Relaxed structures: CuGaSe2

Hydrostatic pressure was applied to CuGaSe2. The atoms and the lattice relaxed at each pressure.

CuGaSe2 (I-42d), at 2 GPa, relaxed in PBEsol (VASP):
{"group": "I-42d", "cell": {"a": 5.527, "c": 10.982}, "sites": [["Cu", "4a", 0, 0, 0], ["Ga", "4b", 0, 0, 0.5], ["Se", "8d", 0.242, 0.75, 0.125]]}

CuGaSe2 (I-42d), at 4 GPa, relaxed in PBEsol (VASP):
{"group": "I-42d", "cell": {"a": 5.484, "c": 10.893}, "sites": [["Cu", "4a", 0, 0, 0], ["Ga", "4b", 0, 0, 0.5], ["Se", "8d", 0.2417, 0.75, 0.125]]}

CuGaSe2 (I-42d), at 6 GPa, relaxed in PBEsol (VASP):
{"group": "I-42d", "cell": {"a": 5.445, "c": 10.817}, "sites": [["Cu", "4a", 0, 0, 0], ["Ga", "4b", 0, 0, 0.5], ["Se", "8d", 0.2414, 0.75, 0.125]]}
